Relaxed structures: ZnS

Hydrostatic pressure was applied to ZnS. The atoms and the lattice relaxed at each pressure.

ZnS (P63mc), at 2 GPa, relaxed in r2SCAN (VASP):
{"group": "P6_3mc", "cell": {"a": 3.775, "c": 6.196}, "sites": [["S", "2b", "1/3", "2/3", 0.3745], ["Zn", "2b", "1/3", "2/3", 0.0003]]}

ZnS (P63mc), at 4 GPa, relaxed in r2SCAN (VASP):
{"group": "P6_3mc", "cell": {"a": 3.745, "c": 6.157}, "sites": [["S", "2b", "1/3", "2/3", 0.3741], ["Zn", "2b", "1/3", "2/3", 0.0007]]}
